Relaxed structures: Y5Pd4Ga

Films of Y5Pd4Ga with (110) faces were cut to different thicknesses. Each has the bulk's composition, and bare surfaces. The in-plane lattice was held at the bulk's, and all atoms relaxed.

The (110) surface of Y5Pd4Ga (P4/mmm), 4.9 Å film, relaxed in r2SCAN:
20
Lattice="17.5681 0 0 0 4.9699 0 0 0 15.4584" pbc="T T F"
Y 0 2.485 6.438
Y 3.441 2.485 6.449
Y 6.9 2.485 6.436
Y 10.668 2.485 6.436
Y 14.127 2.485 6.449
Ga 8.784 0 6.662
Pd 1.717 0 6.812
Pd 5.208 0 6.834
Pd 12.36 0 6.834
Pd 15.851 0 6.812
Pd 1.717 2.485 8.646
Pd 5.208 2.485 8.625
Pd 12.36 2.485 8.625
Pd 15.851 2.485 8.646
Ga 8.784 2.485 8.796
Y 0 0 9.02
Y 3.441 0 9.009
Y 6.9 0 9.023
Y 10.668 0 9.023
Y 14.127 0 9.009

The (110) surface of Y5Pd4Ga (P4/mmm), 4.9 Å film, relaxed in PBEsol:
20
Lattice="17.3853 0 0 0 4.9168 0 0 0 15.4584" pbc="T T F"
Y 0 2.458 6.438
Y 3.402 2.458 6.448
Y 6.814 2.458 6.437
Y 10.571 2.458 6.437
Y 13.984 2.458 6.448
Ga 8.693 0 6.701
Pd 1.699 0 6.825
Pd 5.149 0 6.845
Pd 12.236 0 6.845
Pd 15.686 0 6.825
Pd 1.699 2.458 8.633
Pd 5.149 2.458 8.614
Pd 12.236 2.458 8.614
Pd 15.686 2.458 8.633
Ga 8.693 2.458 8.757
Y 0 0 9.02
Y 3.402 0 9.011
Y 6.814 0 9.021
Y 10.571 0 9.021
Y 13.984 0 9.011

The (110) surface of Y5Pd4Ga (P4/mmm), 7.4 Å film, relaxed in r2SCAN:
30
Lattice="17.5681 0 0 0 4.9699 0 0 0 17.9167" pbc="T T F"
Ga 8.784 0 6.391
Y 6.976 2.485 6.423
Y 10.592 2.485 6.423
Y 0 2.485 6.499
Y 3.488 2.485 6.499
Y 14.08 2.485 6.499
Pd 1.741 0 6.719
Pd 5.281 0 6.714
Pd 12.287 0 6.714
Pd 15.827 0 6.719
Y 0 0 8.958
Y 3.504 0 8.958
Y 6.956 0 8.958
Y 10.613 0 8.958
Y 14.064 0 8.958
Pd 1.766 2.485 8.958
Pd 5.281 2.485 8.958
Ga 8.784 2.485 8.958
Pd 12.287 2.485 8.958
Pd 15.802 2.485 8.958
Pd 1.741 0 11.198
Pd 5.281 0 11.202
Pd 12.287 0 11.202
Pd 15.827 0 11.198
Y 0 2.485 11.417
Y 3.488 2.485 11.418
Y 14.08 2.485 11.418
Ga 8.784 0 11.526
Y 6.976 2.485 11.494
Y 10.592 2.485 11.494

The (110) surface of Y5Pd4Ga (P4/mmm), 7.4 Å film, relaxed in PBEsol:
30
Lattice="17.3853 0 0 0 4.9168 0 0 0 17.9167" pbc="T T F"
Ga 8.693 0 6.417
Y 6.906 2.458 6.443
Y 10.48 2.458 6.443
Y 0 2.458 6.522
Y 3.458 2.458 6.523
Y 13.927 2.458 6.523
Pd 1.729 0 6.742
Pd 5.239 0 6.732
Pd 12.146 0 6.732
Pd 15.657 0 6.742
Y 0 0 8.958
Y 3.476 0 8.958
Y 6.896 0 8.958
Y 10.489 0 8.958
Y 13.909 0 8.958
Pd 1.757 2.458 8.958
Pd 5.235 2.458 8.958
Ga 8.693 2.458 8.958
Pd 12.15 2.458 8.958
Pd 15.628 2.458 8.958
Pd 1.729 0 11.174
Pd 5.239 0 11.185
Pd 12.146 0 11.185
Pd 15.657 0 11.174
Y 0 2.458 11.394
Y 3.458 2.458 11.394
Y 13.927 2.458 11.394
Ga 8.693 0 11.5
Y 6.906 2.458 11.473
Y 10.48 2.458 11.473

The (110) surface of Y5Pd4Ga (P4/mmm), 9.8 Å film, relaxed in r2SCAN:
40
Lattice="17.5681 0 0 0 4.9699 0 0 0 20.3751" pbc="T T F"
Ga 8.784 0 6.407
Y 0 2.485 6.417
Y 3.483 2.485 6.449
Y 6.991 2.485 6.413
Y 10.577 2.485 6.413
Y 14.085 2.485 6.449
Pd 1.739 0 6.752
Pd 5.24 0 6.754
Pd 12.328 0 6.754
Pd 15.829 0 6.752
Pd 1.741 2.485 8.769
Pd 5.28 2.485 8.791
Pd 12.288 2.485 8.791
Pd 15.827 2.485 8.769
Ga 8.784 2.485 8.898
Y 0 0 8.978
Y 3.478 0 8.991
Y 6.956 0 8.966
Y 10.612 0 8.966
Y 14.09 0 8.991
Y 0 2.485 11.397
Y 3.478 2.485 11.384
Y 6.956 2.485 11.409
Y 10.612 2.485 11.409
Y 14.09 2.485 11.384
Ga 8.784 0 11.477
Pd 1.741 0 11.606
Pd 5.28 0 11.584
Pd 12.288 0 11.584
Pd 15.827 0 11.606
Pd 1.739 2.485 13.623
Pd 5.24 2.485 13.621
Pd 12.328 2.485 13.621
Pd 15.829 2.485 13.623
Y 3.483 0 13.926
Y 14.085 0 13.926
Y 0 0 13.958
Y 6.991 0 13.962
Y 10.577 0 13.962
Ga 8.784 2.485 13.968

The (110) surface of Y5Pd4Ga (P4/mmm), 9.8 Å film, relaxed in PBEsol:
40
Lattice="17.3853 0 0 0 4.9168 0 0 0 20.3751" pbc="T T F"
Y 0 2.458 6.441
Y 6.903 2.458 6.447
Y 10.482 2.458 6.447
Ga 8.693 0 6.487
Y 3.447 2.458 6.468
Y 13.938 2.458 6.468
Pd 1.721 0 6.785
Pd 5.183 0 6.789
Pd 12.202 0 6.789
Pd 15.665 0 6.785
Pd 1.723 2.458 8.762
Pd 5.218 2.458 8.79
Pd 12.167 2.458 8.79
Pd 15.662 2.458 8.762
Ga 8.693 2.458 8.893
Y 0 0 8.997
Y 3.438 0 9.009
Y 6.879 0 8.991
Y 10.507 0 8.991
Y 13.947 0 9.009
Y 0 2.458 11.378
Y 3.438 2.458 11.366
Y 6.879 2.458 11.384
Y 10.507 2.458 11.384
Y 13.947 2.458 11.366
Ga 8.693 0 11.482
Pd 1.723 0 11.614
Pd 5.218 0 11.585
Pd 12.167 0 11.585
Pd 15.662 0 11.614
Pd 1.721 2.458 13.59
Pd 5.183 2.458 13.586
Pd 12.202 2.458 13.586
Pd 15.665 2.458 13.59
Y 0 0 13.934
Y 3.447 0 13.907
Y 6.903 0 13.928
Y 10.482 0 13.928
Y 13.938 0 13.907
Ga 8.693 2.458 13.888
